Monoclinic FeMoPSb from first principles

The starting structure is that of MnP (Pnma), with half of the P replaced by Sb and Mn replaced by equal parts of Mo and Fe in one ordered arrangement.

How was it computed?
The geometry is from PBE (our DFT code, 420 eV cutoff) under symmetry constraints. Single-point runs followed with r2SCAN (VASP). Values from the machine-learned potential MACE-MPA-0 follow a separate relaxation.

Computing times, on virtual CPUs of a shared Intel Xeon (Granite Rapids) server
Method | k-points | One run
PBE (our DFT code) | 7×12×6 | 78 s on 16 CPUs
r2SCAN (VASP) | 7×12×6 | not given
MACE-MPA-0 | n/a | under 1 s on 1 CPU
One run is the wall time to compute the 8-atom cell from scratch, at fixed geometry with those k-points, plus any analysis of its bands, orbitals and charges, which differs between methods.

The density of states is a broadened average over interpolated bands, and can be 20% or more from the value at the Fermi level itself. The formation energy's elemental references include orthorhombic P. The spins were started parallel, and another order may lie lower. The k-mesh alone can make changes of about 3% in the density of states, so its trend here is hardly resolved.

Where are the atoms?
The crystal is monoclinic (Pm). Its primitive cell in extended XYZ format, in Å:
8
Lattice="6.0622 0 -0.0067 0 3.3126 0 -0.0081 0 6.2674" pbc="T T T"
P 4.151 0 0.253
P 4.865 1.656 3.756
Fe 3.32 0 4.318
Fe 5.871 0 5.089
Mo 3.274 1.656 1.911
Mo 5.787 1.656 1.18
Sb 1.821 1.656 5.716
Sb 1.188 0 2.812

What is known of its stability?
At 0 K, MACE-MPA-0 finds no imaginary vibration in a supercell of 16 atoms.

What does the calculation predict?
Property | Method and value
Formation energy (eV/atom) | PBE gives −0.148, MACE-MPA-0 gives −0.206
Bulk modulus (GPa) | MACE-MPA-0 gives 133
Density of states within 0.4 eV of E_F (states/eV per atom) | PBE gives 0.80, r2SCAN gives 0.64